Relaxed structures: LaGa2Ge2

In LaGa2Ge2, every La atom was replaced by Y or Lu. Each began in the structure of LaGa2Ge2, and the atoms and the lattice relaxed within its symmetry.

LaGa2Ge2 (I4/mmm), relaxed in PBEsol:
{"group": "I4/mmm", "cell": {"a": 4.742, "c": 9.185}, "sites": [["Ga", "4e", 0, 0, 0.3661], ["Ge", "4d", 0, 0.5, 0.25], ["La", "2a", 0, 0, 0]]}

LaGa2Ge2 (I4/mmm), relaxed in r2SCAN+D3(BJ)-ATM:
{"group": "I4/mmm", "cell": {"a": 4.763, "c": 9.221}, "sites": [["Ga", "4e", 0, 0, 0.3659], ["Ge", "4d", 0, 0.5, 0.25], ["La", "2a", 0, 0, 0]]}

LaGa2Ge2 (I4/mmm), relaxed in HSE06:
{"group": "I4/mmm", "cell": {"a": 4.785, "c": 9.308}, "sites": [["Ga", "4e", 0, 0, 0.3655], ["Ge", "4d", 0, 0.5, 0.25], ["La", "2a", 0, 0, 0]]}

LaGa2Ge2 (I4/mmm), relaxed in HISS:
{"group": "I4/mmm", "cell": {"a": 4.763, "c": 9.281}, "sites": [["Ga", "4e", 0, 0, 0.3658], ["Ge", "4d", 0, 0.5, 0.25], ["La", "2a", 0, 0, 0]]}

YGa2Ge2 (I4/mmm), unstable to distortion according to a learned potential, relaxed in PBEsol:
{"group": "I4/mmm", "cell": {"a": 4.75, "c": 8.834}, "sites": [["Ga", "4e", 0, 0, 0.3624], ["Ge", "4d", 0, 0.5, 0.25], ["Y", "2a", 0, 0, 0]]}

YGa2Ge2 (I4/mmm), unstable to distortion according to a learned potential, relaxed in r2SCAN+D3(BJ)-ATM:
{"group": "I4/mmm", "cell": {"a": 4.758, "c": 8.85}, "sites": [["Ga", "4e", 0, 0, 0.3624], ["Ge", "4d", 0, 0.5, 0.25], ["Y", "2a", 0, 0, 0]]}

YGa2Ge2 (I4/mmm), unstable to distortion according to a learned potential, relaxed in HSE06:
{"group": "I4/mmm", "cell": {"a": 4.778, "c": 8.957}, "sites": [["Ga", "4e", 0, 0, 0.3635], ["Ge", "4d", 0, 0.5, 0.25], ["Y", "2a", 0, 0, 0]]}

YGa2Ge2 (I4/mmm), unstable to distortion according to a learned potential, relaxed in HISS:
{"group": "I4/mmm", "cell": {"a": 4.753, "c": 8.931}, "sites": [["Ga", "4e", 0, 0, 0.3639], ["Ge", "4d", 0, 0.5, 0.25], ["Y", "2a", 0, 0, 0]]}

LuGa2Ge2 (I4/mmm), unstable to distortion according to a learned potential, relaxed in PBEsol:
{"group": "I4/mmm", "cell": {"a": 4.755, "c": 8.699}, "sites": [["Ga", "4e", 0, 0, 0.3617], ["Ge", "4d", 0, 0.5, 0.25], ["Lu", "2a", 0, 0, 0]]}

LuGa2Ge2 (I4/mmm), unstable to distortion according to a learned potential, relaxed in r2SCAN+D3(BJ)-ATM:
{"group": "I4/mmm", "cell": {"a": 4.767, "c": 8.66}, "sites": [["Ga", "4e", 0, 0, 0.3609], ["Ge", "4d", 0, 0.5, 0.25], ["Lu", "2a", 0, 0, 0]]}

LuGa2Ge2 (I4/mmm), unstable to distortion according to a learned potential, relaxed in HSE06:
{"group": "I4/mmm", "cell": {"a": 4.787, "c": 8.848}, "sites": [["Ga", "4e", 0, 0, 0.3629], ["Ge", "4d", 0, 0.5, 0.25], ["Lu", "2a", 0, 0, 0]]}

LuGa2Ge2 (I4/mmm), unstable to distortion according to a learned potential, relaxed in HISS:
{"group": "I4/mmm", "cell": {"a": 4.758, "c": 8.822}, "sites": [["Ga", "4e", 0, 0, 0.3634], ["Ge", "4d", 0, 0.5, 0.25], ["Lu", "2a", 0, 0, 0]]}

LuGa2Ge2 (I4/mmm), held on the lattice of LaGa2Ge2, relaxed in r2SCAN:
{"group": "I4/mmm", "cell": {"a": 4.785, "c": 9.262}, "sites": [["Ga", "4e", 0, 0, 0.3661], ["Ge", "4d", 0, 0.5, 0.25], ["Lu", "2a", 0, 0, 0]]}

LuGa2Ge2 (I4/mmm), held on the lattice of LaGa2Ge2, relaxed in PBEsol:
{"group": "I4/mmm", "cell": {"a": 4.742, "c": 9.185}, "sites": [["Ga", "4e", 0, 0, 0.3667], ["Ge", "4d", 0, 0.5, 0.25], ["Lu", "2a", 0, 0, 0]]}

LuGa2Ge2 (I4/mmm), held on the lattice of LaGa2Ge2, relaxed in r2SCAN+D3(BJ)-ATM:
{"group": "I4/mmm", "cell": {"a": 4.763, "c": 9.221}, "sites": [["Ga", "4e", 0, 0, 0.3663], ["Ge", "4d", 0, 0.5, 0.25], ["Lu", "2a", 0, 0, 0]]}

LuGa2Ge2 (I4/mmm), held on the lattice of LaGa2Ge2, relaxed in HSE06:
{"group": "I4/mmm", "cell": {"a": 4.785, "c": 9.309}, "sites": [["Ga", "4e", 0, 0, 0.367], ["Ge", "4d", 0, 0.5, 0.25], ["Lu", "2a", 0, 0, 0]]}

LuGa2Ge2 (I4/mmm), held on the lattice of LaGa2Ge2, relaxed in HISS:
{"group": "I4/mmm", "cell": {"a": 4.763, "c": 9.282}, "sites": [["Ga", "4e", 0, 0, 0.3673], ["Ge", "4d", 0, 0.5, 0.25], ["Lu", "2a", 0, 0, 0]]}
